Relaxed structures: Sr3ZrOsO7

In Sr3ZrOsO7, every Sr atom was replaced by Ca or Ba. Each began in the structure of Sr3ZrOsO7, and the atoms and the lattice relaxed within its symmetry.

Ba3ZrOsO7 (I4mm), held on the lattice of Sr3ZrOsO7, spin-polarized, relaxed in PBEsol:
{"group": "I4mm", "cell": {"a": 4.0, "c": 20.699}, "sites": [["Ba", "2a", 0, 0, 0.3161], ["Ba", "2a", 0, 0, 0.4975], ["Ba", "2a", 0, 0, 0.6883], ["O", "2a", 0, 0, 0.1967], ["O", "2a", 0, 0, 0.8062], ["O", "2a", 0, 0, 0.9976], ["O", "4b", 0, 0.5, 0.0953], ["O", "4b", 0, 0.5, 0.4039], ["Os", "2a", 0, 0, 0.9023], ["Zr", "2a", 0, 0, 0.0971]]}
